Crystal record: Ti4S7Se (R3m)

This crystal was modelled from Sn4S7Se (R3m; itself made from SnS2 by substitution) by replacing Sn by Ti.

The geometry is from PBEsol (GPAW, 550 eV cutoff) under symmetry constraints. Values from the machine-learned potential PET-OMAD-S follow a separate relaxation.

Computing times, on virtual CPUs of a shared server
Method | k-points | One run
PBEsol (GPAW) | 4×4×4 | 4 min on 2 CPUs
HSE06 (VASP) | 2×2×2 | not given
PET-OMAD-S | n/a | under 1 s on 1 CPU
One run is the wall time to compute the 12-atom cell from scratch, at fixed geometry with those k-points, plus any analysis of its bands, orbitals and charges, which differs between methods.

The formation energy's elemental references include the S8 molecule. A review of the runs doubts the band gap from HSE06 (VASP), as the step to a band edge, which was taken from another method's bands, may not hold here.

The crystal is trigonal, R3m (No. 160, hexagonal axes), with a = 6.865 Å, c = 16.626 Å. Its sites are S 9b (0.0005, 0.5002, 0.1268), 3a (0, 0, 0.6267), 9b (0.3292, 0.1646, 0.2925); Se 3a (0, 0, 0.1157); Ti 9b (0.1701, 0.3401, 0.2091), 3a (0, 0, 0.3724).

Property | PBEsol | PET-OMAD-S
Formation energy (eV/atom) | −1.318 | −1.323
Volume per atom (Å³) | 18.85 | 18.76
Bulk modulus (GPa) | n/a | 49

It has no band gap in PBEsol.

At 0 K, PET-OMAD-S finds no imaginary vibration at the zone centre.